TaNb5As3P3 (C2)

The starting structure is that of NbP (I4_1md), with 1/2 of the P replaced by As and 1/6 of the Nb replaced by Ta in one ordered arrangement.

How was it computed?
PBEsol: plane-wave DFT (VASP), gave the structure
PET-OMat-S: machine-learned potential, relaxed for itself
LAK: meta-GGA DFT (VASP), relaxed for itself

Computing times, on virtual CPUs of a shared server
Method | k-points | One run
PBEsol (VASP) | 6×6×4 | 3 min on 4 CPUs
LAK (VASP) | 6×6×4 | 2.7 min on 16 CPUs
r2SCAN0 (VASP) | 4×4×2 | 14 min on 16 CPUs
PET-OMat-S | n/a | under 1 s on 1 CPU
One run is the wall time to compute the 12-atom cell from scratch, at fixed geometry with those k-points, plus any analysis of its bands, orbitals and charges, which differs between methods.

The formation energy's elemental references include orthorhombic P.

Where are the atoms?
The crystal is monoclinic (C2). Its primitive cell in extended XYZ format, in Å:
12
Lattice="2.3923 5.717 -0.0073 2.3923 -5.717 -0.0073 -2.3704 0 -7.1588" pbc="T T T"
P -1.171 -0.021 -5.963
P 2.392 2.833 -0.007
P 3.585 -0.021 -1.21
As 2.412 -2.862 -2.402
As 1.207 0.005 -3.587
As 0.002 -2.862 -4.771
Nb 2.427 1.9 -2.337
Nb -0.013 1.9 -4.837
Nb 1.24 -0.942 -6.03
Nb 2.392 -3.842 -0.007
Nb 1.174 -0.942 -1.143
Ta 1.207 4.808 -3.587

Ta has 4 As at 2.56 to 2.58 and 2 P at 2.54 Å.

What does the calculation predict?
Property | PBEsol | PET-OMat-S | LAK
Formation energy (eV/atom) | −0.898 | −0.796 | n/a
Volume per atom (Å³) | 16.33 | 16.98 | 17.17
Bulk modulus (GPa) | n/a | 176 | n/a

It has no band gap in PBEsol.

What is known of its stability?
At 0 K, PET-OMat-S finds no imaginary vibration in a supercell of 48 atoms.